Relaxed structures: Ca3MgO4

In Ca3MgO4, one Mg atom in 4 was replaced by Li, Zn or Au. All runs used one cell of 32 atoms, in which the atoms and the lattice relaxed.

Ca3MgO4 (Pmmm), relaxed in r2SCAN:
{"group": "Pmmm", "cell": {"a": 3.284, "b": 4.7, "c": 6.607}, "sites": [["Ca", "1a", 0, 0, 0], ["Ca", "2t", 0.5, 0.5, 0.2577], ["Mg", "1c", 0, 0, 0.5], ["O", "1e", 0, 0.5, 0], ["O", "1g", 0, 0.5, 0.5], ["O", "2s", 0.5, 0, 0.2707]]}

Ca3MgO4 (Pmmm), relaxed in r2SCAN+D3(BJ):
{"group": "Pmmm", "cell": {"a": 3.269, "b": 4.678, "c": 6.578}, "sites": [["Ca", "1a", 0, 0, 0], ["Ca", "2t", 0.5, 0.5, 0.2576], ["Mg", "1c", 0, 0, 0.5], ["O", "1e", 0, 0.5, 0], ["O", "1g", 0, 0.5, 0.5], ["O", "2s", 0.5, 0, 0.2708]]}

Li substituting for Mg in Ca3MgO4 (Pmmm), 1 in 4, spin-polarized, relaxed in r2SCAN:
32
Lattice="-6.6105 4.7168 0 6.6104 4.7168 0 0 -4.7168 -6.5934" pbc="T T T"
Ca -3.317 -0.002 -6.591
Ca -0.012 4.715 -6.569
O 1.666 0.001 -4.852
O 4.866 0.003 -4.882
Ca 1.644 2.348 -4.897
Ca 4.965 2.347 -4.894
Ca -4.965 2.361 -4.895
Ca -1.646 2.362 -4.893
O -1.689 0.001 -4.84
O 1.704 4.719 -4.843
O 0.002 -2.113 -3.304
Mg -0.002 -0.002 -3.304
O 0.002 2.106 -3.304
O 3.303 2.433 -3.304
O -3.305 2.451 -3.304
Mg -3.271 4.649 -3.304
Mg 3.291 4.64 -3.304
Li 0.171 4.722 -3.304
O -1.689 0.001 -1.768
O 1.666 0.001 -1.757
O 1.704 4.719 -1.765
Ca 1.644 2.348 -1.712
Ca 4.965 2.347 -1.715
Ca -4.965 2.361 -1.713
Ca -1.646 2.362 -1.715
O -1.744 4.719 -1.726
O -3.31 2.356 -0.007
O -0.003 2.359 -0.007
O 3.301 2.356 -0.008
Ca -0.012 4.715 -0.04
Ca 3.293 4.715 -0.017
O -0.003 7.076 -0.008

Li substituting for Mg in Ca3MgO4 (Pmmm), 1 in 4, spin-polarized, relaxed in r2SCAN+D3(BJ):
32
Lattice="-6.576 4.6921 0 6.576 4.6921 0 0 -4.6921 -6.5646" pbc="T T T"
Ca -0.006 4.691 -6.541
Ca -4.94 2.344 -4.873
Ca -1.637 2.349 -4.874
Ca 1.636 2.343 -4.875
Ca 4.94 2.338 -4.873
O -1.674 0.001 -4.819
O 1.665 0.001 -4.824
O 4.857 0.001 -4.846
O 1.701 4.693 -4.829
O 0.001 -2.101 -3.29
Mg -0.001 0.001 -3.29
O 0.001 2.107 -3.29
O -3.288 2.411 -3.29
O 3.287 2.405 -3.29
Mg -3.262 4.64 -3.29
Mg 3.27 4.638 -3.29
Li 0.075 4.682 -3.29
O -1.674 0.001 -1.76
O 1.665 0.001 -1.755
O 1.701 4.693 -1.75
Ca -4.94 2.344 -1.706
Ca -1.637 2.349 -1.706
Ca 1.636 2.343 -1.704
Ca 4.94 2.338 -1.707
O -1.719 4.693 -1.733
O -3.29 2.345 -0.007
O -0.001 2.347 -0.007
O 3.286 2.345 -0.008
Ca -3.294 4.691 -0.003
Ca -0.006 4.691 -0.038
Ca 3.282 4.691 -0.012
O -0.001 7.039 -0.008

Zn substituting for Mg in Ca3MgO4 (Pmmm), 1 in 4, relaxed in r2SCAN:
{"group": "Fmmm", "cell": {"a": 9.425, "b": 13.133, "c": 13.187}, "sites": [["Ca", "8c", 0, 0.25, 0.25], ["Ca", "8i", 0, 0, 0.2505], ["Ca", "32p", 0.2491, 0.1247, 0.1208], ["Mg", "4a", 0, 0, 0], ["Mg", "8h", 0, 0.2499, 0], ["O", "8d", 0.25, 0, 0.25], ["O", "8e", 0.25, 0.25, 0], ["O", "8f", 0.25, 0.25, 0.25], ["O", "8g", 0.2316, 0, 0], ["O", "16m", 0, 0.1239, 0.3867], ["O", "16m", 0, 0.1274, 0.1166], ["Zn", "4b", 0, 0, 0.5]]}

Zn substituting for Mg in Ca3MgO4 (Pmmm), 1 in 4, relaxed in PBEsol:
{"group": "Fmmm", "cell": {"a": 9.381, "b": 13.087, "c": 13.121}, "sites": [["Ca", "8c", 0, 0.25, 0.25], ["Ca", "8i", 0, 0, 0.2505], ["Ca", "32p", 0.2493, 0.1246, 0.121], ["Mg", "4a", 0, 0, 0], ["Mg", "8h", 0, 0.2499, 0], ["O", "8d", 0.25, 0, 0.25], ["O", "8e", 0.25, 0.25, 0], ["O", "8f", 0.25, 0.25, 0.25], ["O", "8g", 0.2327, 0, 0], ["O", "16m", 0, 0.1241, 0.386], ["O", "16m", 0, 0.1272, 0.1172], ["Zn", "4b", 0, 0, 0.5]]}

Zn substituting for Mg in Ca3MgO4 (Pmmm), 1 in 4, relaxed in r2SCAN+D3(BJ):
{"group": "Fmmm", "cell": {"a": 9.379, "b": 13.073, "c": 13.129}, "sites": [["Ca", "8c", 0, 0.25, 0.25], ["Ca", "8i", 0, 0, 0.2504], ["Ca", "32p", 0.2493, 0.1247, 0.1209], ["Mg", "4a", 0, 0, 0], ["Mg", "8h", 0, 0.2498, 0], ["O", "8d", 0.25, 0, 0.25], ["O", "8e", 0.25, 0.25, 0], ["O", "8f", 0.25, 0.25, 0.25], ["O", "8g", 0.2325, 0, 0], ["O", "16m", 0, 0.1241, 0.3866], ["O", "16m", 0, 0.1272, 0.1164], ["Zn", "4b", 0, 0, 0.5]]}

Au substituting for Mg in Ca3MgO4 (Pmmm), 1 in 4, spin-polarized, relaxed in r2SCAN:
{"group": "Fmm2", "cell": {"a": 13.128, "b": 13.173, "c": 9.62}, "sites": [["Au", "4a", 0, 0, 0.2492], ["Ca", "8b", 0.25, 0.25, 0.2495], ["Ca", "8d", 0.2486, 0, 0.7495], ["Ca", "16e", 0.1204, 0.1243, 0.5027], ["Ca", "16e", 0.1205, 0.1241, 0.9972], ["Mg", "4a", 0, 0, 0.7493], ["Mg", "8c", 0, 0.2457, 0.7636], ["O", "4a", 0, 0, 0.5412], ["O", "4a", 0, 0, 0.9574], ["O", "8b", 0.25, 0.25, 0.4998], ["O", "8c", 0, 0.2499, 0.4826], ["O", "8d", 0.2499, 0, 0.4986], ["O", "16e", 0.1156, 0.1284, 0.2484], ["O", "16e", 0.119, 0.1297, 0.7489]]}

Au substituting for Mg in Ca3MgO4 (Pmmm), 1 in 4, spin-polarized, relaxed in PBEsol:
{"group": "Fmm2", "cell": {"a": 13.066, "b": 13.12, "c": 9.562}, "sites": [["Au", "4a", 0, 0, 0.2492], ["Ca", "8b", 0.25, 0.25, 0.2495], ["Ca", "8d", 0.2488, 0, 0.7495], ["Ca", "16e", 0.1205, 0.1242, 0.5024], ["Ca", "16e", 0.1206, 0.1241, 0.9973], ["Mg", "4a", 0, 0, 0.7493], ["Mg", "8c", 0, 0.2459, 0.7617], ["O", "4a", 0, 0, 0.5399], ["O", "4a", 0, 0, 0.9587], ["O", "8b", 0.25, 0.25, 0.4997], ["O", "8c", 0, 0.2499, 0.4849], ["O", "8d", 0.2499, 0, 0.4986], ["O", "16e", 0.1159, 0.1282, 0.2485], ["O", "16e", 0.1196, 0.1294, 0.7489]]}

Au substituting for Mg in Ca3MgO4 (Pmmm), 1 in 4, spin-polarized, relaxed in r2SCAN+D3(BJ):
{"group": "Fmm2", "cell": {"a": 13.072, "b": 13.117, "c": 9.562}, "sites": [["Au", "4a", 0, 0, 0.2492], ["Ca", "8b", 0.25, 0.25, 0.2495], ["Ca", "8d", 0.2485, 0, 0.7495], ["Ca", "16e", 0.1204, 0.1243, 0.5024], ["Ca", "16e", 0.1205, 0.1241, 0.9974], ["Mg", "4a", 0, 0, 0.7493], ["Mg", "8c", 0, 0.2456, 0.7625], ["O", "4a", 0, 0, 0.5406], ["O", "4a", 0, 0, 0.9579], ["O", "8b", 0.25, 0.25, 0.4997], ["O", "8c", 0, 0.2499, 0.4838], ["O", "8d", 0.2499, 0, 0.4987], ["O", "16e", 0.1156, 0.1286, 0.2485], ["O", "16e", 0.1188, 0.1295, 0.7489]]}
